Relaxed structures: Cd3Zn2Se5

In Cd3Zn2Se5, a fraction x of the Se atoms was replaced by Te. Every composition used one cell of 10 atoms with 5 of these sites, and the atoms and the lattice relaxed.

Cd3Zn2Se5 (Cm), relaxed in HSE06 (our DFT code):
{"group": "Cm", "cell": {"a": 13.952, "b": 4.202, "c": 10.351, "beta": 119.14}, "sites": [["Cd", "2a", 0.1073, 0.5, 0.4129], ["Cd", "2a", 0.2984, 0.5, 0.1989], ["Cd", "2a", 0.4915, 0.5, 0.9856], ["Se", "2a", 0.0013, 0, 0.7354], ["Se", "2a", 0.0939, 0.5, 0.149], ["Se", "2a", 0.2172, 0, 0.5711], ["Se", "2a", 0.2854, 0.5, 0.9341], ["Se", "2a", 0.4021, 0, 0.3628], ["Zn", "2a", 0.1972, 0, 0.7966], ["Zn", "2a", 0.4058, 0, 0.6036]]}

Cd3Zn2Se5 (Cm), relaxed in PBEsol (our DFT code):
{"group": "Cm", "cell": {"a": 13.797, "b": 4.154, "c": 10.242, "beta": 119.1}, "sites": [["Cd", "2a", 0.1075, 0.5, 0.4134], ["Cd", "2a", 0.2983, 0.5, 0.1986], ["Cd", "2a", 0.491, 0.5, 0.9846], ["Se", "2a", 0.0014, 0, 0.7347], ["Se", "2a", 0.0936, 0.5, 0.149], ["Se", "2a", 0.2181, 0, 0.5723], ["Se", "2a", 0.2847, 0.5, 0.9334], ["Se", "2a", 0.4022, 0, 0.3635], ["Zn", "2a", 0.1971, 0, 0.7966], ["Zn", "2a", 0.4061, 0, 0.6041]]}

Cd3Zn2Se5 (Cm), relaxed in r2SCAN (our DFT code):
{"group": "Cm", "cell": {"a": 13.894, "b": 4.182, "c": 10.323, "beta": 119.04}, "sites": [["Cd", "2a", 0.1078, 0.5, 0.4139], ["Cd", "2a", 0.2981, 0.5, 0.1986], ["Cd", "2a", 0.4906, 0.5, 0.984], ["Se", "2a", 0.0016, 0, 0.7343], ["Se", "2a", 0.0933, 0.5, 0.149], ["Se", "2a", 0.2187, 0, 0.573], ["Se", "2a", 0.2842, 0.5, 0.9331], ["Se", "2a", 0.4022, 0, 0.3638], ["Zn", "2a", 0.1971, 0, 0.7963], ["Zn", "2a", 0.4063, 0, 0.6039]]}

Cd3Zn2Se5 (Cm), relaxed in GAM (VASP):
{"group": "Cm", "cell": {"a": 14.321, "b": 4.317, "c": 10.626, "beta": 119.12}, "sites": [["Cd", "2a", 0.1075, 0.5, 0.4132], ["Cd", "2a", 0.2983, 0.5, 0.1989], ["Cd", "2a", 0.4917, 0.5, 0.9862], ["Se", "2a", 0.0013, 0, 0.7352], ["Se", "2a", 0.0941, 0.5, 0.1491], ["Se", "2a", 0.2176, 0, 0.5716], ["Se", "2a", 0.2851, 0.5, 0.9335], ["Se", "2a", 0.4021, 0, 0.3633], ["Zn", "2a", 0.1967, 0, 0.796], ["Zn", "2a", 0.4056, 0, 0.6028]]}

Cd3Zn2Se5 (Cm), relaxed in r2SCAN+D3(BJ)-ATM (our DFT code):
{"group": "Cm", "cell": {"a": 13.835, "b": 4.163, "c": 10.283, "beta": 119.02}, "sites": [["Cd", "2a", 0.1079, 0.5, 0.414], ["Cd", "2a", 0.2981, 0.5, 0.1985], ["Cd", "2a", 0.4905, 0.5, 0.9837], ["Se", "2a", 0.0016, 0, 0.7342], ["Se", "2a", 0.0931, 0.5, 0.149], ["Se", "2a", 0.2189, 0, 0.5732], ["Se", "2a", 0.2841, 0.5, 0.9331], ["Se", "2a", 0.4022, 0, 0.3639], ["Zn", "2a", 0.1971, 0, 0.7964], ["Zn", "2a", 0.4064, 0, 0.6041]]}

Cd3Zn2Se5 (Cm), relaxed in HISS (our DFT code):
{"group": "Cm", "cell": {"a": 13.864, "b": 4.173, "c": 10.291, "beta": 119.1}, "sites": [["Cd", "2a", 0.1073, 0.5, 0.4129], ["Cd", "2a", 0.2984, 0.5, 0.1988], ["Cd", "2a", 0.4914, 0.5, 0.9853], ["Se", "2a", 0.0014, 0, 0.7353], ["Se", "2a", 0.0939, 0.5, 0.149], ["Se", "2a", 0.2173, 0, 0.5713], ["Se", "2a", 0.2853, 0.5, 0.9341], ["Se", "2a", 0.4021, 0, 0.363], ["Zn", "2a", 0.1971, 0, 0.7965], ["Zn", "2a", 0.4058, 0, 0.6037]]}

Cd3Zn2Se5 (Cm), relaxed in WC (SIESTA):
{"group": "Cm", "cell": {"a": 13.876, "b": 4.185, "c": 10.291, "beta": 119.2}, "sites": [["Cd", "2a", 0.0087, 0, 0.0151], ["Cd", "2a", 0.202, 0, 0.8013], ["Cd", "2a", 0.3925, 0, 0.5865], ["Se", "2a", 0.098, 0.5, 0.6381], ["Se", "2a", 0.2145, 0, 0.0655], ["Se", "2a", 0.2825, 0.5, 0.4284], ["Se", "2a", 0.4066, 0, 0.8511], ["Se", "2a", 0.4988, 0.5, 0.2651], ["Zn", "2a", 0.0941, 0.5, 0.3968], ["Zn", "2a", 0.3024, 0.5, 0.2023]]}

Cd3Zn2TeSe4 (Cm), relaxed in HSE06 (our DFT code):
{"group": "Cm", "cell": {"a": 14.108, "b": 4.262, "c": 10.504, "beta": 119.17}, "sites": [["Cd", "2a", 0.0182, 0, 0.0315], ["Cd", "2a", 0.1914, 0, 0.7985], ["Cd", "2a", 0.389, 0, 0.5725], ["Se", "2a", 0.0017, 0, 0.2725], ["Se", "2a", 0.095, 0.5, 0.6346], ["Se", "2a", 0.2183, 0, 0.0685], ["Se", "2a", 0.2803, 0.5, 0.4211], ["Te", "2a", 0.4054, 0, 0.8496], ["Zn", "2a", 0.096, 0.5, 0.3996], ["Zn", "2a", 0.3048, 0.5, 0.2014]]}

Cd3Zn2TeSe4 (Cm), relaxed in PBEsol (our DFT code):
{"group": "Cm", "cell": {"a": 13.946, "b": 4.214, "c": 10.391, "beta": 119.15}, "sites": [["Cd", "2a", 0.1113, 0.5, 0.4283], ["Cd", "2a", 0.3087, 0.5, 0.2012], ["Cd", "2a", 0.4813, 0.5, 0.9671], ["Se", "2a", 0.2206, 0, 0.5803], ["Se", "2a", 0.281, 0.5, 0.9308], ["Se", "2a", 0.405, 0, 0.3659], ["Se", "2a", 0.4983, 0.5, 0.7263], ["Te", "2a", 0.0943, 0.5, 0.1505], ["Zn", "2a", 0.1952, 0, 0.7989], ["Zn", "2a", 0.4042, 0, 0.6007]]}

Cd3Zn2TeSe4 (Cm), relaxed in r2SCAN (our DFT code):
{"group": "Cm", "cell": {"a": 14.049, "b": 4.245, "c": 10.48, "beta": 119.12}, "sites": [["Cd", "2a", 0.1117, 0.5, 0.4289], ["Cd", "2a", 0.3086, 0.5, 0.2011], ["Cd", "2a", 0.4808, 0.5, 0.9665], ["Se", "2a", 0.2214, 0, 0.581], ["Se", "2a", 0.2804, 0.5, 0.9304], ["Se", "2a", 0.4051, 0, 0.3665], ["Se", "2a", 0.4986, 0.5, 0.7261], ["Te", "2a", 0.0938, 0.5, 0.1505], ["Zn", "2a", 0.1951, 0, 0.7984], ["Zn", "2a", 0.4046, 0, 0.6006]]}

Cd3Zn2TeSe4 (Cm), relaxed in GAM (VASP):
{"group": "Cm", "cell": {"a": 14.493, "b": 4.384, "c": 10.788, "beta": 119.13}, "sites": [["Cd", "2a", 0.1109, 0.5, 0.4268], ["Cd", "2a", 0.3076, 0.5, 0.2016], ["Cd", "2a", 0.4827, 0.5, 0.9704], ["Se", "2a", 0.2198, 0, 0.5785], ["Se", "2a", 0.2817, 0.5, 0.931], ["Se", "2a", 0.4051, 0, 0.3662], ["Se", "2a", 0.4987, 0.5, 0.7281], ["Te", "2a", 0.0945, 0.5, 0.1502], ["Zn", "2a", 0.1949, 0, 0.7974], ["Zn", "2a", 0.4042, 0, 0.5999]]}

Cd3Zn2TeSe4 (Cm), relaxed in r2SCAN+D3(BJ)-ATM (our DFT code):
{"group": "Cm", "cell": {"a": 13.986, "b": 4.225, "c": 10.437, "beta": 119.11}, "sites": [["Cd", "2a", 0.1118, 0.5, 0.4291], ["Cd", "2a", 0.3087, 0.5, 0.2011], ["Cd", "2a", 0.4807, 0.5, 0.966], ["Se", "2a", 0.2216, 0, 0.5814], ["Se", "2a", 0.2802, 0.5, 0.9304], ["Se", "2a", 0.405, 0, 0.3665], ["Se", "2a", 0.4985, 0.5, 0.7258], ["Te", "2a", 0.0937, 0.5, 0.1505], ["Zn", "2a", 0.1951, 0, 0.7986], ["Zn", "2a", 0.4046, 0, 0.6006]]}

Cd3Zn2TeSe4 (Cm), relaxed in WC (SIESTA):
{"group": "Cm", "cell": {"a": 14.018, "b": 4.245, "c": 10.44, "beta": 119.26}, "sites": [["Cd", "2a", 0.0179, 0, 0.0328], ["Cd", "2a", 0.1916, 0, 0.7991], ["Cd", "2a", 0.3888, 0, 0.5709], ["Se", "2a", 0.002, 0, 0.2742], ["Se", "2a", 0.0955, 0.5, 0.6357], ["Se", "2a", 0.218, 0, 0.0682], ["Se", "2a", 0.2798, 0.5, 0.42], ["Te", "2a", 0.4059, 0, 0.8492], ["Zn", "2a", 0.0961, 0.5, 0.4004], ["Zn", "2a", 0.3043, 0.5, 0.1997]]}

Cd3Zn2Te3Se2 (Cm), relaxed in PBEsol (our DFT code):
{"group": "Cm", "cell": {"a": 14.28, "b": 4.345, "c": 10.697, "beta": 119.1}, "sites": [["Cd", "2a", 0.1197, 0.5, 0.4268], ["Cd", "2a", 0.3039, 0.5, 0.1985], ["Cd", "2a", 0.4925, 0.5, 0.9751], ["Se", "2a", 0.2178, 0, 0.5743], ["Se", "2a", 0.4954, 0.5, 0.7305], ["Te", "2a", 0.0948, 0.5, 0.1507], ["Te", "2a", 0.2807, 0.5, 0.9242], ["Te", "2a", 0.4081, 0, 0.3733], ["Zn", "2a", 0.1839, 0, 0.7809], ["Zn", "2a", 0.4033, 0, 0.6157]]}

Cd3Zn2Te3Se2 (Cm), relaxed in r2SCAN (our DFT code):
{"group": "Cm", "cell": {"a": 14.391, "b": 4.38, "c": 10.8, "beta": 119.04}, "sites": [["Cd", "2a", 0.1202, 0.5, 0.4274], ["Cd", "2a", 0.3038, 0.5, 0.1985], ["Cd", "2a", 0.4922, 0.5, 0.9747], ["Se", "2a", 0.2185, 0, 0.5749], ["Se", "2a", 0.4955, 0.5, 0.7304], ["Te", "2a", 0.0944, 0.5, 0.1507], ["Te", "2a", 0.2799, 0.5, 0.9238], ["Te", "2a", 0.4083, 0, 0.3738], ["Zn", "2a", 0.1838, 0, 0.7805], ["Zn", "2a", 0.4034, 0, 0.6154]]}

Cd3Zn2Te3Se2 (Cm), relaxed in GAM (VASP):
{"group": "Cm", "cell": {"a": 14.865, "b": 4.523, "c": 11.118, "beta": 119.08}, "sites": [["Cd", "2a", 0.1185, 0.5, 0.4256], ["Cd", "2a", 0.3029, 0.5, 0.1992], ["Cd", "2a", 0.4926, 0.5, 0.9767], ["Se", "2a", 0.2176, 0, 0.5735], ["Se", "2a", 0.4965, 0.5, 0.7321], ["Te", "2a", 0.095, 0.5, 0.1502], ["Te", "2a", 0.2813, 0.5, 0.9252], ["Te", "2a", 0.4078, 0, 0.3721], ["Zn", "2a", 0.1853, 0, 0.7826], ["Zn", "2a", 0.4024, 0, 0.6129]]}

Cd3Zn2Te3Se2 (Cm), relaxed in r2SCAN+D3(BJ)-ATM (our DFT code):
{"group": "Cm", "cell": {"a": 14.32, "b": 4.359, "c": 10.754, "beta": 119.04}, "sites": [["Cd", "2a", 0.0079, 0, 0.0256], ["Cd", "2a", 0.196, 0, 0.8016], ["Cd", "2a", 0.3796, 0, 0.5726], ["Se", "2a", 0.0047, 0, 0.2698], ["Se", "2a", 0.2814, 0.5, 0.4249], ["Te", "2a", 0.0916, 0.5, 0.626], ["Te", "2a", 0.2202, 0, 0.0764], ["Te", "2a", 0.4057, 0, 0.8493], ["Zn", "2a", 0.0964, 0.5, 0.3843], ["Zn", "2a", 0.3163, 0.5, 0.2197]]}

Cd3Zn2Te3Se2 (Cm), relaxed in HISS (our DFT code):
{"group": "Cm", "cell": {"a": 14.366, "b": 4.366, "c": 10.76, "beta": 119.07}, "sites": [["Cd", "2a", 0.0074, 0, 0.024], ["Cd", "2a", 0.196, 0, 0.8012], ["Cd", "2a", 0.3807, 0, 0.5739], ["Se", "2a", 0.0045, 0, 0.2684], ["Se", "2a", 0.2828, 0.5, 0.4268], ["Te", "2a", 0.0919, 0.5, 0.627], ["Te", "2a", 0.219, 0, 0.0752], ["Te", "2a", 0.4048, 0, 0.8494], ["Zn", "2a", 0.0971, 0.5, 0.3848], ["Zn", "2a", 0.316, 0.5, 0.2193]]}

Cd3Zn2Te3Se2 (Cm), relaxed in WC (SIESTA):
{"group": "Cm", "cell": {"a": 14.334, "b": 4.375, "c": 10.762, "beta": 119.22}, "sites": [["Cd", "2a", 0.1196, 0.5, 0.4262], ["Cd", "2a", 0.3046, 0.5, 0.1984], ["Cd", "2a", 0.4936, 0.5, 0.9757], ["Se", "2a", 0.2165, 0, 0.5731], ["Se", "2a", 0.4944, 0.5, 0.7304], ["Te", "2a", 0.0951, 0.5, 0.1507], ["Te", "2a", 0.2814, 0.5, 0.9248], ["Te", "2a", 0.408, 0, 0.3731], ["Zn", "2a", 0.1838, 0, 0.7812], ["Zn", "2a", 0.4031, 0, 0.6164]]}

Cd3Zn2Te4Se (Cm), relaxed in PBEsol (our DFT code):
{"group": "Cm", "cell": {"a": 14.556, "b": 4.397, "c": 10.844, "beta": 119.42}, "sites": [["Cd", "2a", 0.1101, 0.5, 0.4094], ["Cd", "2a", 0.3015, 0.5, 0.2022], ["Cd", "2a", 0.4888, 0.5, 0.9714], ["Se", "2a", 0.4995, 0.5, 0.7344], ["Te", "2a", 0.092, 0.5, 0.1412], ["Te", "2a", 0.219, 0, 0.5749], ["Te", "2a", 0.2832, 0.5, 0.9332], ["Te", "2a", 0.406, 0, 0.3707], ["Zn", "2a", 0.1861, 0, 0.7949], ["Zn", "2a", 0.4137, 0, 0.6177]]}

Cd3Zn2Te4Se (Cm), relaxed in r2SCAN (our DFT code):
{"group": "Cm", "cell": {"a": 14.683, "b": 4.434, "c": 10.953, "beta": 119.39}, "sites": [["Cd", "2a", 0.1105, 0.5, 0.4097], ["Cd", "2a", 0.3012, 0.5, 0.2023], ["Cd", "2a", 0.4884, 0.5, 0.9708], ["Se", "2a", 0.4999, 0.5, 0.7344], ["Te", "2a", 0.0915, 0.5, 0.1411], ["Te", "2a", 0.2196, 0, 0.5754], ["Te", "2a", 0.2827, 0.5, 0.9331], ["Te", "2a", 0.4062, 0, 0.3711], ["Zn", "2a", 0.1861, 0, 0.7947], ["Zn", "2a", 0.414, 0, 0.6174]]}

Cd3Zn2Te4Se (Cm), relaxed in GAM (VASP):
{"group": "Cm", "cell": {"a": 15.146, "b": 4.584, "c": 11.276, "beta": 119.4}, "sites": [["Cd", "2a", 0.1101, 0.5, 0.4104], ["Cd", "2a", 0.3007, 0.5, 0.2016], ["Cd", "2a", 0.4903, 0.5, 0.9745], ["Se", "2a", 0.0004, 0, 0.7359], ["Te", "2a", 0.0925, 0.5, 0.1422], ["Te", "2a", 0.2182, 0, 0.5736], ["Te", "2a", 0.2838, 0.5, 0.9333], ["Te", "2a", 0.4056, 0, 0.369], ["Zn", "2a", 0.1864, 0, 0.7956], ["Zn", "2a", 0.4119, 0, 0.6138]]}

Cd3Zn2Te4Se (Cm), relaxed in r2SCAN+D3(BJ)-ATM (our DFT code):
{"group": "Cm", "cell": {"a": 14.612, "b": 4.411, "c": 10.904, "beta": 119.39}, "sites": [["Cd", "2a", 0.1106, 0.5, 0.4096], ["Cd", "2a", 0.3013, 0.5, 0.2024], ["Cd", "2a", 0.4881, 0.5, 0.9703], ["Se", "2a", 0.4998, 0.5, 0.7341], ["Te", "2a", 0.0913, 0.5, 0.1409], ["Te", "2a", 0.2198, 0, 0.5757], ["Te", "2a", 0.2825, 0.5, 0.9332], ["Te", "2a", 0.4063, 0, 0.3714], ["Zn", "2a", 0.1861, 0, 0.7947], ["Zn", "2a", 0.4142, 0, 0.6178]]}

Cd3Zn2Te4Se (Cm), relaxed in WC (SIESTA):
{"group": "Cm", "cell": {"a": 14.623, "b": 4.425, "c": 10.909, "beta": 119.54}, "sites": [["Cd", "2a", 0.11, 0.5, 0.4086], ["Cd", "2a", 0.3017, 0.5, 0.2021], ["Cd", "2a", 0.4894, 0.5, 0.9717], ["Se", "2a", 0.4987, 0.5, 0.7344], ["Te", "2a", 0.0921, 0.5, 0.1409], ["Te", "2a", 0.2182, 0, 0.5744], ["Te", "2a", 0.2841, 0.5, 0.9342], ["Te", "2a", 0.406, 0, 0.3701], ["Zn", "2a", 0.1861, 0, 0.7958], ["Zn", "2a", 0.4138, 0, 0.6178]]}

Cd3Zn2Te5 (Cm), relaxed in HSE06 (our DFT code):
{"group": "Cm", "cell": {"a": 14.966, "b": 4.511, "c": 11.092, "beta": 119.22}, "sites": [["Cd", "2a", 0.106, 0.5, 0.411], ["Cd", "2a", 0.2988, 0.5, 0.1989], ["Cd", "2a", 0.493, 0.5, 0.9879], ["Te", "2a", 0.0011, 0, 0.7373], ["Te", "2a", 0.095, 0.5, 0.1492], ["Te", "2a", 0.2145, 0, 0.5679], ["Te", "2a", 0.2876, 0.5, 0.9361], ["Te", "2a", 0.4016, 0, 0.3611], ["Zn", "2a", 0.1976, 0, 0.7971], ["Zn", "2a", 0.4048, 0, 0.6034]]}

Cd3Zn2Te5 (Cm), relaxed in PBEsol (our DFT code):
{"group": "Cm", "cell": {"a": 14.786, "b": 4.456, "c": 10.962, "beta": 119.21}, "sites": [["Cd", "2a", 0.1061, 0.5, 0.4115], ["Cd", "2a", 0.2988, 0.5, 0.1987], ["Cd", "2a", 0.4925, 0.5, 0.9869], ["Te", "2a", 0.0012, 0, 0.7366], ["Te", "2a", 0.0947, 0.5, 0.1492], ["Te", "2a", 0.2153, 0, 0.569], ["Te", "2a", 0.2871, 0.5, 0.9354], ["Te", "2a", 0.4016, 0, 0.3617], ["Zn", "2a", 0.1975, 0, 0.7971], ["Zn", "2a", 0.4051, 0, 0.6038]]}

Cd3Zn2Te5 (Cm), relaxed in r2SCAN (our DFT code):
{"group": "Cm", "cell": {"a": 14.922, "b": 4.495, "c": 11.071, "beta": 119.16}, "sites": [["Cd", "2a", 0.0077, 0, 0.0134], ["Cd", "2a", 0.2014, 0, 0.8013], ["Cd", "2a", 0.3936, 0, 0.5881], ["Te", "2a", 0.0984, 0.5, 0.638], ["Te", "2a", 0.2133, 0, 0.0648], ["Te", "2a", 0.2842, 0.5, 0.4305], ["Te", "2a", 0.4055, 0, 0.8508], ["Te", "2a", 0.4986, 0.5, 0.2636], ["Zn", "2a", 0.0947, 0.5, 0.3963], ["Zn", "2a", 0.3025, 0.5, 0.2032]]}

Cd3Zn2Te5 (Cm), relaxed in GAM (VASP):
{"group": "Cm", "cell": {"a": 15.391, "b": 4.642, "c": 11.405, "beta": 119.22}, "sites": [["Cd", "2a", 0.0071, 0, 0.0116], ["Cd", "2a", 0.2014, 0, 0.8009], ["Cd", "2a", 0.3938, 0, 0.5887], ["Te", "2a", 0.0984, 0.5, 0.6386], ["Te", "2a", 0.2126, 0, 0.0642], ["Te", "2a", 0.2851, 0.5, 0.4318], ["Te", "2a", 0.405, 0, 0.8508], ["Te", "2a", 0.4987, 0.5, 0.2626], ["Zn", "2a", 0.0951, 0.5, 0.3972], ["Zn", "2a", 0.3028, 0.5, 0.2036]]}

Cd3Zn2Te5 (Cm), relaxed in r2SCAN+D3(BJ)-ATM (our DFT code):
{"group": "Cm", "cell": {"a": 14.848, "b": 4.472, "c": 11.019, "beta": 119.14}, "sites": [["Cd", "2a", 0.1064, 0.5, 0.412], ["Cd", "2a", 0.2986, 0.5, 0.1986], ["Cd", "2a", 0.4922, 0.5, 0.9862], ["Te", "2a", 0.0014, 0, 0.7363], ["Te", "2a", 0.0943, 0.5, 0.1492], ["Te", "2a", 0.216, 0, 0.5697], ["Te", "2a", 0.2866, 0.5, 0.9352], ["Te", "2a", 0.4016, 0, 0.3621], ["Zn", "2a", 0.1976, 0, 0.7969], ["Zn", "2a", 0.4054, 0, 0.6039]]}

Cd3Zn2Te5 (Cm), relaxed in HISS (our DFT code):
{"group": "Cm", "cell": {"a": 14.88, "b": 4.481, "c": 11.031, "beta": 119.19}, "sites": [["Cd", "2a", 0.0071, 0, 0.0123], ["Cd", "2a", 0.2012, 0, 0.8011], ["Cd", "2a", 0.3941, 0, 0.589], ["Te", "2a", 0.0984, 0.5, 0.6387], ["Te", "2a", 0.2124, 0, 0.0639], ["Te", "2a", 0.2854, 0.5, 0.4319], ["Te", "2a", 0.405, 0, 0.8508], ["Te", "2a", 0.4988, 0.5, 0.2627], ["Zn", "2a", 0.0952, 0.5, 0.3966], ["Zn", "2a", 0.3024, 0.5, 0.203]]}

Cd3Zn2Te5 (Cm), relaxed in WC (SIESTA):
{"group": "Cm", "cell": {"a": 14.87, "b": 4.482, "c": 11.016, "beta": 119.26}, "sites": [["Cd", "2a", 0.1055, 0.5, 0.4107], ["Cd", "2a", 0.2988, 0.5, 0.1987], ["Cd", "2a", 0.4931, 0.5, 0.9875], ["Te", "2a", 0.0011, 0, 0.7371], ["Te", "2a", 0.095, 0.5, 0.1491], ["Te", "2a", 0.2143, 0, 0.568], ["Te", "2a", 0.2881, 0.5, 0.9366], ["Te", "2a", 0.4014, 0, 0.3607], ["Zn", "2a", 0.1981, 0, 0.7982], ["Zn", "2a", 0.4046, 0, 0.6035]]}
